Relaxed structures: Pt4Ni4Ga

In Pt4Ni4Ga, every Ni atom was replaced by Fe, Co or Pd. Each began in the structure of Pt4Ni4Ga, and the atoms and the lattice relaxed within its symmetry.

Pt4Ni4Ga (I4/mmm), spin-polarized, relaxed in HSE06:
{"group": "I4/mmm", "cell": {"a": 7.797, "c": 3.98}, "sites": [["Ga", "2a", 0, 0, 0], ["Ni", "8h", 0.1645, 0.1645, 0.5], ["Pt", "8i", 0, 0.3214, 0]]}

Pt4Ni4Ga (I4/mmm), spin-polarized, relaxed in HSEsol:
{"group": "I4/mmm", "cell": {"a": 7.728, "c": 3.916}, "sites": [["Ga", "2a", 0, 0, 0], ["Ni", "8h", 0.1636, 0.1636, 0.5], ["Pt", "8i", 0, 0.3215, 0]]}

Pt4Fe4Ga (I4/mmm), spin-polarized, relaxed in PBEsol:
{"group": "I4/mmm", "cell": {"a": 7.874, "c": 3.879}, "sites": [["Fe", "8h", 0.1649, 0.1649, 0.5], ["Ga", "2a", 0, 0, 0], ["Pt", "8i", 0, 0.3213, 0]]}

Pt4Fe4Ga (I4/mmm), spin-polarized, relaxed in HSE06:
{"group": "I4/mmm", "cell": {"a": 7.928, "c": 4.077}, "sites": [["Fe", "8h", 0.1634, 0.1634, 0.5], ["Ga", "2a", 0, 0, 0], ["Pt", "8i", 0, 0.3196, 0]]}

Pt4Fe4Ga (I4/mmm), spin-polarized, relaxed in HSEsol:
{"group": "I4/mmm", "cell": {"a": 7.865, "c": 4.014}, "sites": [["Fe", "8h", 0.1628, 0.1628, 0.5], ["Ga", "2a", 0, 0, 0], ["Pt", "8i", 0, 0.3199, 0]]}

Pt4Co4Ga (I4/mmm), spin-polarized, relaxed in HSE06:
{"group": "I4/mmm", "cell": {"a": 7.954, "c": 4.009}, "sites": [["Co", "8h", 0.1637, 0.1637, 0.5], ["Ga", "2a", 0, 0, 0], ["Pt", "8i", 0, 0.3216, 0]]}

Pt4Co4Ga (I4/mmm), spin-polarized, relaxed in HSEsol:
{"group": "I4/mmm", "cell": {"a": 7.868, "c": 3.961}, "sites": [["Co", "8h", 0.1631, 0.1631, 0.5], ["Ga", "2a", 0, 0, 0], ["Pt", "8i", 0, 0.3216, 0]]}

Pt4Pd4Ga (I4/mmm), relaxed in PBEsol:
{"group": "I4/mmm", "cell": {"a": 8.241, "c": 3.871}, "sites": [["Ga", "2a", 0, 0, 0], ["Pd", "8h", 0.164, 0.164, 0.5], ["Pt", "8i", 0, 0.3311, 0]]}

Pt4Pd4Ga (I4/mmm), relaxed in HSE06:
{"group": "I4/mmm", "cell": {"a": 8.374, "c": 3.803}, "sites": [["Ga", "2a", 0, 0, 0], ["Pd", "8h", 0.1632, 0.1632, 0.5], ["Pt", "8i", 0, 0.3315, 0]]}

Pt4Pd4Ga (I4/mmm), relaxed in HSEsol:
{"group": "I4/mmm", "cell": {"a": 8.28, "c": 3.784}, "sites": [["Ga", "2a", 0, 0, 0], ["Pd", "8h", 0.1634, 0.1634, 0.5], ["Pt", "8i", 0, 0.3312, 0]]}

Pt4Pd4Ga (I4/mmm), held on the lattice of Pt4Ni4Ga, relaxed in r2SCAN:
{"group": "I4/mmm", "cell": {"a": 7.846, "c": 3.827}, "sites": [["Ga", "2a", 0, 0, 0], ["Pd", "8h", 0.1637, 0.1637, 0.5], ["Pt", "8i", 0, 0.3287, 0]]}

Pt4Pd4Ga (I4/mmm), held on the lattice of Pt4Ni4Ga, relaxed in PBEsol:
{"group": "I4/mmm", "cell": {"a": 7.833, "c": 3.757}, "sites": [["Ga", "2a", 0, 0, 0], ["Pd", "8h", 0.1638, 0.1638, 0.5], ["Pt", "8i", 0, 0.3291, 0]]}

Pt4Pd4Ga (I4/mmm), held on the lattice of Pt4Ni4Ga, relaxed in HSE06:
{"group": "I4/mmm", "cell": {"a": 7.797, "c": 3.98}, "sites": [["Ga", "2a", 0, 0, 0], ["Pd", "8h", 0.164, 0.164, 0.5], ["Pt", "8i", 0, 0.3282, 0]]}

Pt4Pd4Ga (I4/mmm), held on the lattice of Pt4Ni4Ga, relaxed in HSEsol:
{"group": "I4/mmm", "cell": {"a": 7.729, "c": 3.915}, "sites": [["Ga", "2a", 0, 0, 0], ["Pd", "8h", 0.1639, 0.1639, 0.5], ["Pt", "8i", 0, 0.3282, 0]]}
